Orthorhombic Sn3SiS8 from first principles

Sn3SiS8 was derived from SnO2 (P42/mnm) by replacing 25% of the Sn by Si in an ordered pattern, then replacing O by S.

Method
PBE: plane-wave DFT (GPAW), gave the structure
MACE-MPA-0: machine-learned potential, relaxed for itself

Computing times, on virtual CPUs of a shared server
Method | k-points | One run
PBE (GPAW) | 6×6×6 | 4.3 min on 8 CPUs
MACE-MPA-0 | n/a | under 1 s on 1 CPU
One run is the wall time to compute the 12-atom cell from scratch, at fixed geometry with those k-points, plus any analysis of its bands, orbitals and charges, which differs between methods.

A machine-learned potential finds that this structure, once disturbed, distorts and gains at least 104 meV per atom. The formation energy's elemental references include the S8 molecule.

Structure
The crystal is orthorhombic (Immm). Its primitive cell in extended XYZ format, in Å:
12
Lattice="6.1126 0.0014 3.6681 0.0014 6.1126 3.6681 -6.1126 -0.0014 3.6681" pbc="T T T"
S 1.22 4.894 9.17
S 1.196 4.918 5.502
S -1.218 1.218 5.502
S -1.195 1.195 1.834
S -4.165 1.946 3.834
S 1.948 1.948 3.502
S -1.946 4.165 3.834
S -1.946 4.165 7.17
Si -3.056 3.056 5.502
Sn 3.057 3.057 5.502
Sn 0 0 7.328
Sn 0 0 3.677

Si has 6 S at 2.29 to 2.60 Å; Sn has 6 S at 2.50 to 2.76 Å.

Stability
At 0 K, MACE-MPA-0 finds it unstable, with imaginary vibration at the zone centre (down to 239i cm⁻¹).

Properties
Method | Formation energy (eV/atom) | Volume per atom (Å³)
PBE | −0.201 | 22.84
MACE-MPA-0 | −0.186 | 22.60

It has no band gap in PBE.